Relaxed structures: Cd3Hg3S3TeSe2

Films of Cd3Hg3S3TeSe2 with (10-10) faces were cut to different thicknesses. Each has the bulk's composition, and bare surfaces. Indices refer to the conventional cell of the ordered crystal (P31m). On the hexagonal axes of the simpler crystal in which Se and Te aren't told apart, (10-10) is of the type {11-20}. The in-plane lattice was held at the bulk's, and all atoms relaxed.

The (10-10) surface of Cd3Hg3S3TeSe2 (P31m), 6.4 Å film, relaxed in PBEsol (VASP):
12
Lattice="7.416 0 0 0 6.9949 0 0 0 17.4939" pbc="T T F"
Se 5.233 0.915 6.4
S 2.347 4.462 6.56
Hg 4.409 3.239 7.027
Cd 3.005 6.785 6.96
Cd 6.082 0.005 8.747
Te 1.286 1.039 8.747
Hg 1.115 3.926 8.747
S 6.023 4.448 8.747
Hg 4.409 3.239 10.467
Cd 3.005 6.785 10.534
S 2.347 4.462 10.934
Se 5.233 0.915 11.094

The (10-10) surface of Cd3Hg3S3TeSe2 (P31m), 12.8 Å film, relaxed in PBEsol (VASP):
24
Lattice="7.416 0 0 0 6.9949 0 0 0 23.9155" pbc="T T F"
Se 5.15 0.878 6.282
S 2.44 4.392 6.626
Cd 2.984 6.745 7.029
Hg 4.527 3.196 7.162
Cd 6.058 6.938 8.564
Hg 1.188 3.78 8.733
Te 1.23 0.952 8.769
S 6.106 4.408 8.79
Se 4.952 0.925 10.776
Hg 4.894 3.602 10.944
S 2.453 4.432 10.924
Cd 2.514 6.969 11.059
Cd 6.222 6.969 12.856
Hg 1.186 3.602 12.972
S 6.161 4.432 12.992
Se 1.244 0.925 13.139
Te 4.938 0.952 15.147
S 2.398 4.408 15.125
Hg 4.896 3.78 15.182
Cd 2.35 6.938 15.351
Hg 0.819 3.196 16.754
Cd 6.692 6.745 16.887
S 6.148 4.392 17.289
Se 1.442 0.878 17.633

The (10-10) surface of Cd3Hg3S3TeSe2 (P31m), 19.3 Å film, relaxed in PBEsol (VASP):
36
Lattice="7.416 0 0 0 6.9949 0 0 0 30.3372" pbc="T T F"
Se 5.184 0.857 6.281
S 2.46 4.356 6.651
Cd 3.015 6.714 6.988
Hg 4.552 3.166 7.18
Cd 6.068 6.91 8.574
Te 1.24 0.937 8.694
Hg 1.218 3.769 8.777
S 6.125 4.383 8.817
Se 4.959 0.909 10.776
Hg 4.905 3.586 10.965
S 2.462 4.413 10.962
Cd 2.519 6.95 10.972
Cd 6.201 6.948 12.876
Se 1.212 0.93 13.014
Hg 1.191 3.6 13.045
S 6.162 4.416 13.031
Te 4.931 0.905 15.169
Hg 4.883 3.693 15.169
S 2.403 4.414 15.169
Cd 2.324 6.943 15.169
Se 1.212 0.93 17.323
Hg 1.191 3.6 17.293
S 6.162 4.416 17.306
Cd 6.201 6.948 17.461
Hg 4.905 3.586 19.372
S 2.462 4.413 19.375
Cd 2.519 6.95 19.365
Se 4.959 0.909 19.561
S 6.125 4.383 21.52
Te 1.24 0.937 21.643
Hg 1.218 3.769 21.56
Cd 6.068 6.91 21.764
Hg 4.552 3.166 23.157
Cd 3.015 6.714 23.349
S 2.46 4.356 23.686
Se 5.184 0.857 24.057
